Relaxed structures: RuOsTe4

In RuOsTe4, one Os atom in 4 was replaced by Sb or Bi. All runs used one cell of 24 atoms, in which the atoms and the lattice relaxed.

RuOsTe4 (P2/m), relaxed in BEEF-vdW (VASP):
{"group": "P2/m", "cell": {"a": 5.375, "b": 4.099, "c": 6.504, "beta": 90.01}, "sites": [["Os", "1h", 0.5, 0.5, 0.5], ["Ru", "1a", 0, 0, 0], ["Te", "2m", 0.2224, 0, 0.3667], ["Te", "2n", 0.2782, 0.5, 0.8666]]}

RuOsTe4 (P2/m), relaxed in r2SCAN+D3(BJ)-ATM (our DFT code):
{"group": "P2/m", "cell": {"a": 5.306, "b": 4.043, "c": 6.419, "beta": 90.03}, "sites": [["Os", "1h", 0.5, 0.5, 0.5], ["Ru", "1a", 0, 0, 0], ["Te", "2m", 0.2209, 0, 0.3669], ["Te", "2n", 0.2794, 0.5, 0.8671]]}

RuOsTe4 (P2/m), relaxed in HSE06 (our DFT code):
{"group": "P2/m", "cell": {"a": 5.269, "b": 4.04, "c": 6.394, "beta": 90.06}, "sites": [["Os", "1h", 0.5, 0.5, 0.5], ["Ru", "1a", 0, 0, 0], ["Te", "2m", 0.2191, 0, 0.3684], ["Te", "2n", 0.2812, 0.5, 0.8687]]}

RuOsTe4 (P2/m), relaxed in rev-vdW-DF2 (CP2K):
{"group": "P2/m", "cell": {"a": 5.421, "b": 4.086, "c": 6.523, "beta": 90.0}, "sites": [["Os", "1h", 0.5, 0.5, 0.5], ["Ru", "1a", 0, 0, 0], ["Te", "2m", 0.223, 0, 0.3652], ["Te", "2n", 0.2777, 0.5, 0.865]]}

Sb substituting for Os in RuOsTe4 (P2/m), 1 in 4, relaxed in r2SCAN (our DFT code):
{"group": "C2/m", "cell": {"a": 10.874, "b": 16.469, "c": 8.527, "beta": 129.52}, "sites": [["Os", "2d", 0, 0.5, 0.5], ["Os", "4h", 0, 0.2531, 0.5], ["Ru", "4g", 0, 0.1259, 0], ["Ru", "4g", 0, 0.3717, 0], ["Sb", "2c", 0, 0, 0.5], ["Te", "4i", 0.0642, 0.5, 0.8615], ["Te", "4i", 0.0844, 0, 0.8985], ["Te", "8j", 0.0734, 0.2496, 0.8668], ["Te", "8j", 0.204, 0.3756, 0.635], ["Te", "8j", 0.2205, 0.1385, 0.6425]]}

Sb substituting for Os in RuOsTe4 (P2/m), 1 in 4, relaxed in PBEsol (our DFT code):
{"group": "C2/m", "cell": {"a": 10.748, "b": 16.384, "c": 8.44, "beta": 129.42}, "sites": [["Os", "2d", 0, 0.5, 0.5], ["Os", "4h", 0, 0.2531, 0.5], ["Ru", "4g", 0, 0.1264, 0], ["Ru", "4g", 0, 0.3722, 0], ["Sb", "2c", 0, 0, 0.5], ["Te", "4i", 0.0622, 0.5, 0.8608], ["Te", "4i", 0.0843, 0, 0.8991], ["Te", "8j", 0.0722, 0.2498, 0.8664], ["Te", "8j", 0.2045, 0.3758, 0.6369], ["Te", "8j", 0.2203, 0.1388, 0.6432]]}

Sb substituting for Os in RuOsTe4 (P2/m), 1 in 4, relaxed in BEEF-vdW (VASP):
{"group": "C2/m", "cell": {"a": 10.98, "b": 16.65, "c": 8.614, "beta": 129.5}, "sites": [["Os", "2d", 0, 0.5, 0.5], ["Os", "4h", 0, 0.2535, 0.5], ["Ru", "4g", 0, 0.1259, 0], ["Ru", "4g", 0, 0.3719, 0], ["Sb", "2c", 0, 0, 0.5], ["Te", "4i", 0.0639, 0.5, 0.8615], ["Te", "4i", 0.0844, 0, 0.8992], ["Te", "8j", 0.0732, 0.2498, 0.8666], ["Te", "8j", 0.2038, 0.3758, 0.6351], ["Te", "8j", 0.2204, 0.139, 0.6426]]}

Sb substituting for Os in RuOsTe4 (P2/m), 1 in 4, relaxed in r2SCAN+D3(BJ)-ATM (our DFT code):
{"group": "C2/m", "cell": {"a": 10.824, "b": 16.408, "c": 8.493, "beta": 129.47}, "sites": [["Os", "2d", 0, 0.5, 0.5], ["Os", "4h", 0, 0.253, 0.5], ["Ru", "4g", 0, 0.126, 0], ["Ru", "4g", 0, 0.3718, 0], ["Sb", "2c", 0, 0, 0.5], ["Te", "4i", 0.064, 0.5, 0.8613], ["Te", "4i", 0.0848, 0, 0.8984], ["Te", "8j", 0.0735, 0.2495, 0.8668], ["Te", "8j", 0.2044, 0.3756, 0.6354], ["Te", "8j", 0.2206, 0.1383, 0.6425]]}

Sb substituting for Os in RuOsTe4 (P2/m), 1 in 4, relaxed in rev-vdW-DF2 (CP2K):
{"group": "C2/m", "cell": {"a": 11.063, "b": 16.593, "c": 8.654, "beta": 129.67}, "sites": [["Os", "2d", 0, 0.5, 0.5], ["Os", "4h", 0, 0.2534, 0.5], ["Ru", "4g", 0, 0.1261, 0], ["Ru", "4g", 0, 0.3721, 0], ["Sb", "2c", 0, 0, 0.5], ["Te", "4i", 0.0618, 0.5, 0.8593], ["Te", "4i", 0.0836, 0, 0.897], ["Te", "8j", 0.0719, 0.2495, 0.8648], ["Te", "8j", 0.2044, 0.3758, 0.6371], ["Te", "8j", 0.2201, 0.1389, 0.6437]]}

Bi substituting for Os in RuOsTe4 (P2/m), 1 in 4, relaxed in r2SCAN (our DFT code):
{"group": "C2/m", "cell": {"a": 10.898, "b": 16.537, "c": 8.55, "beta": 129.54}, "sites": [["Bi", "2c", 0, 0, 0.5], ["Os", "2d", 0, 0.5, 0.5], ["Os", "4h", 0, 0.2545, 0.5], ["Ru", "4g", 0, 0.126, 0], ["Ru", "4g", 0, 0.3714, 0], ["Te", "4i", 0.0648, 0.5, 0.8623], ["Te", "4i", 0.0871, 0, 0.9049], ["Te", "8j", 0.0741, 0.2498, 0.8673], ["Te", "8j", 0.2038, 0.3758, 0.6343], ["Te", "8j", 0.2223, 0.141, 0.6421]]}

Bi substituting for Os in RuOsTe4 (P2/m), 1 in 4, relaxed in PBEsol (our DFT code):
{"group": "C2/m", "cell": {"a": 10.768, "b": 16.452, "c": 8.46, "beta": 129.42}, "sites": [["Bi", "2c", 0, 0, 0.5], ["Os", "2d", 0, 0.5, 0.5], ["Os", "4h", 0, 0.2545, 0.5], ["Ru", "4g", 0, 0.1265, 0], ["Ru", "4g", 0, 0.372, 0], ["Te", "4i", 0.062, 0.5, 0.8611], ["Te", "4i", 0.0874, 0, 0.9058], ["Te", "8j", 0.0727, 0.25, 0.8668], ["Te", "8j", 0.2044, 0.376, 0.6364], ["Te", "8j", 0.2221, 0.1415, 0.6432]]}

Bi substituting for Os in RuOsTe4 (P2/m), 1 in 4, relaxed in BEEF-vdW (VASP):
{"group": "C2/m", "cell": {"a": 11.007, "b": 16.717, "c": 8.638, "beta": 129.51}, "sites": [["Bi", "2c", 0, 0, 0.5], ["Os", "2d", 0, 0.5, 0.5], ["Os", "4h", 0, 0.2549, 0.5], ["Ru", "4g", 0, 0.126, 0], ["Ru", "4g", 0, 0.3716, 0], ["Te", "4i", 0.0637, 0.5, 0.8616], ["Te", "4i", 0.0872, 0, 0.9056], ["Te", "8j", 0.0738, 0.25, 0.8671], ["Te", "8j", 0.2036, 0.376, 0.6345], ["Te", "8j", 0.2223, 0.1415, 0.6426]]}

Bi substituting for Os in RuOsTe4 (P2/m), 1 in 4, relaxed in r2SCAN+D3(BJ)-ATM (our DFT code):
{"group": "C2/m", "cell": {"a": 10.848, "b": 16.477, "c": 8.515, "beta": 129.49}, "sites": [["Bi", "2c", 0, 0, 0.5], ["Os", "2d", 0, 0.5, 0.5], ["Os", "4h", 0, 0.2544, 0.5], ["Ru", "4g", 0, 0.1262, 0], ["Ru", "4g", 0, 0.3716, 0], ["Te", "4i", 0.0647, 0.5, 0.8622], ["Te", "4i", 0.0874, 0, 0.9048], ["Te", "8j", 0.0743, 0.2499, 0.8673], ["Te", "8j", 0.2042, 0.3758, 0.6346], ["Te", "8j", 0.2224, 0.1409, 0.6421]]}

Bi substituting for Os in RuOsTe4 (P2/m), 1 in 4, relaxed in rev-vdW-DF2 (CP2K):
{"group": "C2/m", "cell": {"a": 11.085, "b": 16.654, "c": 8.675, "beta": 129.68}, "sites": [["Bi", "2c", 0, 0, 0.5], ["Os", "2d", 0, 0.5, 0.5], ["Os", "4h", 0, 0.2547, 0.5], ["Ru", "4g", 0, 0.1261, 0], ["Ru", "4g", 0, 0.372, 0], ["Te", "4i", 0.0617, 0.5, 0.8596], ["Te", "4i", 0.086, 0, 0.9026], ["Te", "8j", 0.0724, 0.2498, 0.8652], ["Te", "8j", 0.2043, 0.3761, 0.6365], ["Te", "8j", 0.2217, 0.1413, 0.6436]]}
